Relaxed structures: HfZr3N4

Biaxial strain was applied to HfZr3N4 in the (001) plane. Positive strain is tensile. The atoms and the rest of the lattice relaxed, so that the only stress is the imposed one.

HfZr3N4 (P4/mmm), -2.4% biaxial strain in the (001) plane, relaxed in PBE (VASP):
{"group": "P4/mmm", "cell": {"a": 3.163, "c": 9.261}, "sites": [["Hf", "1c", 0.5, 0.5, 0], ["N", "1a", 0, 0, 0], ["N", "1b", 0, 0, 0.5], ["N", "2h", 0.5, 0.5, 0.2465], ["Zr", "1d", 0.5, 0.5, 0.5], ["Zr", "2g", 0, 0, 0.2511]]}

HfZr3N4 (P4/mmm), -1.2% biaxial strain in the (001) plane, relaxed in PBE (VASP):
{"group": "P4/mmm", "cell": {"a": 3.202, "c": 9.207}, "sites": [["Hf", "1c", 0.5, 0.5, 0], ["N", "1a", 0, 0, 0], ["N", "1b", 0, 0, 0.5], ["N", "2h", 0.5, 0.5, 0.2465], ["Zr", "1d", 0.5, 0.5, 0.5], ["Zr", "2g", 0, 0, 0.2512]]}

HfZr3N4 (P4/mmm), +1.2% biaxial strain in the (001) plane, relaxed in PBE (VASP):
{"group": "P4/mmm", "cell": {"a": 3.28, "c": 9.104}, "sites": [["Hf", "1c", 0.5, 0.5, 0], ["N", "1a", 0, 0, 0], ["N", "1b", 0, 0, 0.5], ["N", "2h", 0.5, 0.5, 0.2464], ["Zr", "1d", 0.5, 0.5, 0.5], ["Zr", "2g", 0, 0, 0.2514]]}

HfZr3N4 (P4/mmm), +2.4% biaxial strain in the (001) plane, relaxed in PBE (VASP):
{"group": "P4/mmm", "cell": {"a": 3.319, "c": 9.057}, "sites": [["Hf", "1c", 0.5, 0.5, 0], ["N", "1a", 0, 0, 0], ["N", "1b", 0, 0, 0.5], ["N", "2h", 0.5, 0.5, 0.2464], ["Zr", "1d", 0.5, 0.5, 0.5], ["Zr", "2g", 0, 0, 0.2514]]}

HfZr3N4 (P4/mmm), +2.4% biaxial strain in the (001) plane, other dimensions held, relaxed in PBE (VASP):
{"group": "P4/mmm", "cell": {"a": 3.319, "c": 9.156}, "sites": [["Hf", "1c", 0.5, 0.5, 0], ["N", "1a", 0, 0, 0], ["N", "1b", 0, 0, 0.5], ["N", "2h", 0.5, 0.5, 0.2462], ["Zr", "1d", 0.5, 0.5, 0.5], ["Zr", "2g", 0, 0, 0.2516]]}
